Relaxed structures: NaNbO3

In NaNbO3, one Nb atom in 8 was replaced by Ti or Ta. All runs used one cell of 40 atoms, in which the atoms and the lattice relaxed.

NaNbO3 (R3c), relaxed in LDA (Quantum ESPRESSO):
{"group": "R3c", "cell": {"a": 5.425, "c": 13.573}, "sites": [["Na", "6a", 0, 0, 0.2611], ["Nb", "6a", 0, 0, 0.0001], ["O", "18b", 0.0972, 0.3384, 0.0702]]}

Ti substituting for Nb in NaNbO3 (R3c), 1 in 8, spin-polarized, relaxed in LDA (Quantum ESPRESSO):
{"group": "R3", "cell": {"a": 10.848, "c": 13.498}, "sites": [["Na", "3a", 0, 0, 0.2394], ["Na", "3a", 0, 0, 0.742], ["Na", "9b", 0.0094, 0.5029, 0.743], ["Na", "9b", 0.1682, 0.342, 0.5779], ["Nb", "3a", 0, 0, 0.4982], ["Nb", "9b", 0.1654, 0.8319, 0.8349], ["Nb", "9b", 0.1659, 0.8303, 0.3342], ["O", "9b", 0.0032, 0.2192, 0.7558], ["O", "9b", 0.0066, 0.2844, 0.2538], ["O", "9b", 0.0423, 0.1676, 0.4281], ["O", "9b", 0.0545, 0.6774, 0.4357], ["O", "9b", 0.0626, 0.8939, 0.9284], ["O", "9b", 0.1215, 0.6753, 0.9344], ["O", "9b", 0.1636, 0.1237, 0.5969], ["O", "9b", 0.1652, 0.0615, 0.0925], ["Ti", "3a", 0, 0, 0.9995]]}

Ta substituting for Nb in NaNbO3 (R3c), 1 in 8, relaxed in LDA (Quantum ESPRESSO):
{"group": "R3", "cell": {"a": 10.853, "c": 13.564}, "sites": [["Na", "3a", 0, 0, 0.2408], ["Na", "3a", 0, 0, 0.7393], ["Na", "9b", 0.1664, 0.3335, 0.073], ["Na", "9b", 0.1666, 0.3336, 0.5727], ["Nb", "3a", 0, 0, 0.4999], ["Nb", "9b", 0.0002, 0.5003, 0.9996], ["Nb", "9b", 0.0021, 0.5015, 0.5005], ["O", "9b", 0.0485, 0.169, 0.4294], ["O", "9b", 0.0485, 0.38, 0.929], ["O", "9b", 0.0486, 0.6695, 0.4296], ["O", "9b", 0.0493, 0.8799, 0.9294], ["O", "9b", 0.1202, 0.4512, 0.4291], ["O", "9b", 0.1209, 0.6694, 0.9296], ["O", "9b", 0.1642, 0.1185, 0.5962], ["O", "9b", 0.1644, 0.0469, 0.096], ["Ta", "3a", 0, 0, 0.003]]}
